Relaxed structures: MoReS4

In a sheet of MoReS4, every Mo atom was replaced by Ti, V, Ta or W. Each began in the structure of MoReS4, and the atoms and the in-plane lattice relaxed within its symmetry.

A sheet of TaReS4, relaxed in PBE (Quantum ESPRESSO):
6
Lattice="3.2132 0 0 0 5.5624 0 0 0 16.3266" pbc="T T F"
S 0 1.811 6.612
S 1.607 4.672 6.57
Re 1.607 0.908 8.163
Ta 0 3.699 8.163
S 0 1.811 9.715
S 1.607 4.672 9.757

A sheet of VReS4, held on the lattice of MoReS4, relaxed in PBE (Quantum ESPRESSO):
6
Lattice="3.1399 0 0 0 5.5604 0 0 0 16.2731" pbc="T T F"
S 0 1.873 6.623
S 1.57 4.61 6.626
Re 1.57 0.905 8.137
V 0 3.697 8.137
S 1.57 4.61 9.647
S 0 1.873 9.65
